Trigonal HgAl2SiO6 from first principles

The starting structure is that of InFeO3 (P6_3/mmc), with In replaced by equal parts of Hg and Si and Fe replaced by Al in one ordered arrangement.

Method
VASP relaxed the cell in PBE+D3(BJ), with PBE PAW potentials (O, Al, Si, Hg), a 520 eV cutoff, Gaussian smearing of 0.1 eV. That geometry also served for the hybrid HSE06@PBE (GPAW). A copy was also relaxed with the machine-learned potential MACE-MPA-0+D3(BJ).

Computing times, on virtual CPUs of a shared server
Method | k-points | One run
PBE+D3(BJ) (VASP) | 12×12×2 | not given
rSCAN (VASP) | 12×12×2 | not given
HSE06@PBE (GPAW) | 6×6×1 | 3.2 min on 2 CPUs
MACE-MPA-0+D3(BJ) | n/a | under 1 s on 1 CPU
One run is the wall time to compute the 10-atom cell from scratch, at fixed geometry with those k-points, plus any analysis of its bands, orbitals and charges, which differs between methods.

A machine-learned potential finds that this structure, once disturbed, distorts and gains at least 148 meV per atom. Spin-orbit coupling is left out of the properties listed below, though the crystal holds Hg.

Properties
Band gap (eV): PBE+D3(BJ) gives 0.23, HSE06@PBE gives 1.83
Formation energy (eV/atom): PBE+D3(BJ) gives −2.028, MACE-MPA-0+D3(BJ) gives −2.176
Volume per atom (Å³): PBE+D3(BJ) gives 11.08, MACE-MPA-0+D3(BJ) gives 11.04

The PBE+D3(BJ) gap is so narrow that the bands may be crossed or inverted.

Stability
At 0 K, MACE-MPA-0+D3(BJ) finds it unstable against strain.

Structure
{"space_group": "P-3m1 (No. 164)", "abc_angstrom": [2.951, 2.951, 14.695], "angles": [90, 90, 120], "sites": [["O", "2c", 0, 0, 0.2675], ["O", "2d", 0.6667, 0.3333, 0.4429], ["O", "2d", 0.6667, 0.3333, 0.1101], ["Al", "2d", 0.6667, 0.3333, 0.2258], ["Si", "1b", 0, 0, 0.5], ["Hg", "1a", 0, 0, 0]]}

Al has 4 O at 1.70 to 1.81 Å; Si has 6 O at 1.90 Å.